Relaxed structures: BP

A uniaxial stress strained BP along [111]. Positive strain is tensile. The atoms and the rest of the lattice relaxed, so that the only stress is the imposed one.

BP (F-43m), -1.5% uniaxial strain along [111], relaxed in PBE:
{"group": "R3m", "cell": {"a": 3.221, "c": 7.76}, "sites": [["B", "3a", 0, 0, 0.9995], ["P", "3a", 0, 0, 0.2505]]}

BP (F-43m), +1.5% uniaxial strain along [111], relaxed in PBE:
{"group": "R3m", "cell": {"a": 3.212, "c": 7.996}, "sites": [["B", "3a", 0, 0, 0.9996], ["P", "3a", 0, 0, 0.7504]]}

BP (F-43m), +3% uniaxial strain along [111], relaxed in PBE:
{"group": "R3m", "cell": {"a": 3.209, "c": 8.114}, "sites": [["B", "3a", 0, 0, 0.9993], ["P", "3a", 0, 0, 0.7507]]}

BP (F-43m), +3% uniaxial strain along [111], other dimensions held, relaxed in PBE:
{"group": "R3m", "cell": {"a": 3.216, "c": 8.114}, "sites": [["B", "3a", 0, 0, 0.9994], ["P", "3a", 0, 0, 0.7506]]}
